Relaxed structures: Na3AuS2

One point defect at a time was put into Na3AuS2: S vacancy; H interstitial; Li interstitial. The perfect cell has 24 atoms. Its lattice was held, and the atoms relaxed.

A neutral S vacancy in Na3AuS2 (R-3c), 24-atom cell, relaxed in PBEsol (GPAW):
23
Lattice="3.8079 6.5955 0 3.8079 -6.5955 0 -3.8079 2.1985 -11.0382" pbc="T T T"
S 0 0 -10.735
Na 1.694 -2.097 -9.862
Na 0.969 2.515 -9.862
Na 1.145 6.177 -9.862
Au 3.808 2.198 -9.033
Au 0 0 -8.421
S 0 4.397 -7.937
Na 2.704 0.278 -6.887
Na -1.593 2.203 -6.887
Na 2.696 4.115 -6.887
S 0 0 -6.115
Au 0 4.397 -5.611
S 3.808 2.198 -5.193
Na 1.047 -1.808 -4.138
Na 5.527 -0.003 -4.138
Na 1.042 1.811 -4.138
S 3.808 -2.198 -3.311
Au 3.808 2.198 -2.886
S 0 0 -2.298
Na 2.8 -4.222 -1.485
Na 2.56 -0.314 -1.485
Na 2.256 4.536 -1.485
S 3.808 2.198 -0.581

A neutral H interstitial in Na3AuS2 (R-3c), 24-atom cell, spin-polarized, relaxed in PBEsol (GPAW):
25
Lattice="3.8079 6.5955 0 3.8079 -6.5955 0 -3.8079 2.1985 -11.0382" pbc="T T T"
Au -0.041 -4.274 -11.036
S -0.057 0.085 -10.589
Na 1.02 6.342 -9.686
Na 1.565 -2.107 -9.631
Na 1.047 2.584 -9.642
S 3.762 2.276 -8.728
Au -0.055 0.099 -8.284
S -0.045 4.486 -7.831
Na 2.685 0.409 -6.912
Na -1.68 2.305 -6.901
Na 2.691 4.172 -6.905
S -0.042 0.129 -5.978
Au 3.808 -2.09 -5.526
S 3.774 2.285 -5.056
Na 1.108 -1.698 -4.25
Na 5.418 0.126 -4.125
Na 1.079 2.003 -4.13
S 3.85 -2.071 -3.222
Au 3.856 2.472 -2.728
S -0.041 0.171 -2.304
H 4.588 3.964 -2.274
Na 2.706 -3.943 -1.384
Na 2.666 -0.243 -1.415
Na 2.15 4.527 -1.346
S 3.69 2.176 -0.392

A neutral Li interstitial in Na3AuS2 (R-3c), 24-atom cell, relaxed in PBEsol (GPAW):
25
Lattice="3.8079 6.5955 0 3.8079 -6.5955 0 -3.8079 2.1985 -11.0382" pbc="T T T"
Au -3.714 2.068 -10.977
S -0.206 0.07 -10.696
Na 1.599 -2.164 -9.618
Na 1.085 2.559 -9.628
Na 1.029 6.286 -9.397
S 3.76 2.223 -8.669
Au -0.065 0.039 -8.362
S -0.061 4.377 -7.765
Na 2.647 0.297 -6.897
Na -1.672 2.198 -6.899
Na 2.647 4.1 -6.901
S -0.061 0.02 -6.033
Au 3.743 -2.238 -5.436
S 3.76 2.174 -5.128
Na 1.029 -1.889 -4.401
Na 5.406 -0.035 -4.18
Na 1.085 1.838 -4.169
S 3.602 -2.269 -3.102
Au 3.901 2.329 -2.821
S 0.133 -0.248 -2.288
Li 1.341 -2.198 -1.38
Na 2.933 0.006 -1.418
Na 2.004 4.397 -1.38
Na 2.933 -4.403 -1.342
S 3.941 2.447 -0.471
